Relaxed structures: MgTi2Pd9

One point defect at a time was put into MgTi2Pd9: Pd-on-Mg antisite; Pd vacancy (site 3 of 4). The perfect cell has 48 atoms. Its lattice was held, and the atoms relaxed.

A neutral Pd-on-Mg antisite in MgTi2Pd9 (P4/mmm), 48-atom cell, relaxed in r2SCAN:
{"group": "I4/mmm", "cell": {"a": 7.814, "c": 23.462}, "sites": [["Mg", "2b", 0, 0, 0.5], ["Mg", "4c", 0, 0.5, 0], ["Pd", "2a", 0, 0, 0], ["Pd", "8h", 0.2489, 0.2489, 0], ["Pd", "16m", 0.2499, 0.2499, 0.3315], ["Pd", "16n", 0, 0.2495, 0.4134], ["Pd", "16n", 0, 0.2498, 0.2501], ["Pd", "16n", 0, 0.2499, 0.0868], ["Ti", "4e", 0, 0, 0.1651], ["Ti", "4e", 0, 0, 0.3348], ["Ti", "8g", 0, 0.5, 0.1638]]}

A neutral Pd-on-Mg antisite in MgTi2Pd9 (P4/mmm), 48-atom cell, relaxed in PBEsol:
{"group": "I4/mmm", "cell": {"a": 7.758, "c": 23.317}, "sites": [["Mg", "2b", 0, 0, 0.5], ["Mg", "4c", 0, 0.5, 0], ["Pd", "2a", 0, 0, 0], ["Pd", "8h", 0.2482, 0.2482, 0], ["Pd", "16m", 0.2499, 0.2499, 0.1683], ["Pd", "16n", 0, 0.2495, 0.0865], ["Pd", "16n", 0, 0.2497, 0.2501], ["Pd", "16n", 0, 0.2498, 0.4135], ["Ti", "4e", 0, 0, 0.165], ["Ti", "4e", 0, 0, 0.3349], ["Ti", "8g", 0, 0.5, 0.1642]]}

A neutral Pd vacancy (site 3 of 4) in MgTi2Pd9 (P4/mmm), 48-atom cell, relaxed in r2SCAN:
{"group": "I4mm", "cell": {"a": 7.814, "c": 23.462}, "sites": [["Mg", "8c", 0.2496, 0.2496, 0.7505], ["Pd", "2a", 0, 0, 0.0799], ["Pd", "2a", 0, 0, 0.25], ["Pd", "2a", 0, 0, 0.4184], ["Pd", "2a", 0, 0, 0.5815], ["Pd", "2a", 0, 0, 0.7513], ["Pd", "4b", 0, 0.5, 0.0804], ["Pd", "4b", 0, 0.5, 0.2508], ["Pd", "4b", 0, 0.5, 0.4185], ["Pd", "8d", 0, 0.2441, 0.84], ["Pd", "8d", 0, 0.2457, 0.9968], ["Pd", "8d", 0, 0.2498, 0.1629], ["Pd", "8d", 0, 0.2503, 0.4999], ["Pd", "8d", 0, 0.2506, 0.663], ["Pd", "8d", 0, 0.251, 0.3369], ["Ti", "8c", 0.2488, 0.2488, 0.9148], ["Ti", "8c", 0.25, 0.25, 0.5855]]}

A neutral Pd vacancy (site 3 of 4) in MgTi2Pd9 (P4/mmm), 48-atom cell, relaxed in PBEsol:
{"group": "I4mm", "cell": {"a": 7.758, "c": 23.317}, "sites": [["Mg", "8c", 0.2495, 0.2495, 0.2505], ["Pd", "2a", 0, 0, 0.0815], ["Pd", "2a", 0, 0, 0.251], ["Pd", "2a", 0, 0, 0.5803], ["Pd", "2a", 0, 0, 0.7502], ["Pd", "2a", 0, 0, 0.9182], ["Pd", "4b", 0, 0.5, 0.0806], ["Pd", "4b", 0, 0.5, 0.2508], ["Pd", "4b", 0, 0.5, 0.4184], ["Pd", "8d", 0, 0.2442, 0.3396], ["Pd", "8d", 0, 0.246, 0.4972], ["Pd", "8d", 0, 0.2499, 0.6631], ["Pd", "8d", 0, 0.2503, 0.9998], ["Pd", "8d", 0, 0.2506, 0.163], ["Pd", "8d", 0, 0.2511, 0.8369], ["Ti", "8c", 0.2481, 0.2481, 0.4149], ["Ti", "8c", 0.2498, 0.2498, 0.5852]]}
